Relaxed structures: BiSbSTe2

In BiSbSTe2, every Bi atom was replaced by Sc, Ga, As or In. Each began in the structure of BiSbSTe2, and the atoms and the lattice relaxed within its symmetry.

BiSbSTe2 (R3m), relaxed in PBE+D3(BJ) (VASP):
{"group": "R3m", "cell": {"a": 4.212, "c": 28.846}, "sites": [["Bi", "3a", 0, 0, 0.4071], ["S", "3a", 0, 0, 0.7879], ["Sb", "3a", 0, 0, 0.5976], ["Te", "3a", 0, 0, 0.0025], ["Te", "3a", 0, 0, 0.2048]]}

BiSbSTe2 (R3m), relaxed in r2SCAN+rVV10 (VASP):
{"group": "R3m", "cell": {"a": 4.228, "c": 29.77}, "sites": [["Bi", "3a", 0, 0, 0.5945], ["S", "3a", 0, 0, 0.2163], ["Sb", "3a", 0, 0, 0.4004], ["Te", "3a", 0, 0, 0.7912], ["Te", "3a", 0, 0, 0.9977]]}

BiSbSTe2 (R3m), relaxed in LDA (CP2K):
{"group": "R3m", "cell": {"a": 4.205, "c": 28.392}, "sites": [["Bi", "3a", 0, 0, 0.5927], ["S", "3a", 0, 0, 0.2104], ["Sb", "3a", 0, 0, 0.4034], ["Te", "3a", 0, 0, 0.7966], ["Te", "3a", 0, 0, 0.9968]]}

ScSbSTe2 (R3m), relaxed in PBE+D3(BJ) (VASP):
{"group": "R3m", "cell": {"a": 4.03, "c": 28.973}, "sites": [["S", "3a", 0, 0, 0.7771], ["Sb", "3a", 0, 0, 0.6007], ["Sc", "3a", 0, 0, 0.4071], ["Te", "3a", 0, 0, 0.0087], ["Te", "3a", 0, 0, 0.2064]]}

GaSbSTe2 (R3m), relaxed in PBE+D3(BJ) (VASP):
{"group": "R3m", "cell": {"a": 3.931, "c": 28.635}, "sites": [["Ga", "3a", 0, 0, 0.592], ["S", "3a", 0, 0, 0.2209], ["Sb", "3a", 0, 0, 0.3984], ["Te", "3a", 0, 0, 0.7969], ["Te", "3a", 0, 0, 0.9918]]}

AsSbSTe2 (R3m), unstable to distortion according to a learned potential, relaxed in PBE+D3(BJ) (VASP):
{"group": "R3m", "cell": {"a": 4.017, "c": 27.952}, "sites": [["As", "3a", 0, 0, 0.4069], ["S", "3a", 0, 0, 0.7832], ["Sb", "3a", 0, 0, 0.5985], ["Te", "3a", 0, 0, 0.011], ["Te", "3a", 0, 0, 0.2003]]}

AsSbSTe2 (R3m), unstable to distortion according to a learned potential, relaxed in r2SCAN+rVV10 (VASP):
{"group": "R3m", "cell": {"a": 4.035, "c": 28.874}, "sites": [["As", "3a", 0, 0, 0.5949], ["S", "3a", 0, 0, 0.2211], ["Sb", "3a", 0, 0, 0.3991], ["Te", "3a", 0, 0, 0.7949], ["Te", "3a", 0, 0, 0.99]]}

InSbSTe2 (R3m), relaxed in PBE+D3(BJ) (VASP):
{"group": "R3m", "cell": {"a": 4.104, "c": 28.615}, "sites": [["In", "3a", 0, 0, 0.5927], ["S", "3a", 0, 0, 0.2182], ["Sb", "3a", 0, 0, 0.4], ["Te", "3a", 0, 0, 0.7949], ["Te", "3a", 0, 0, 0.9942]]}

InSbSTe2 (R3m), relaxed in LDA (CP2K):
{"group": "R3m", "cell": {"a": 4.091, "c": 28.163}, "sites": [["In", "3a", 0, 0, 0.5924], ["S", "3a", 0, 0, 0.2177], ["Sb", "3a", 0, 0, 0.4006], ["Te", "3a", 0, 0, 0.7959], ["Te", "3a", 0, 0, 0.9934]]}

InSbSTe2 (R3m), held on the lattice of BiSbSTe2, relaxed in PBE+D3(BJ) (VASP):
{"group": "R3m", "cell": {"a": 4.209, "c": 28.886}, "sites": [["In", "3a", 0, 0, 0.5937], ["S", "3a", 0, 0, 0.2213], ["Sb", "3a", 0, 0, 0.3986], ["Te", "3a", 0, 0, 0.7917], ["Te", "3a", 0, 0, 0.9947]]}
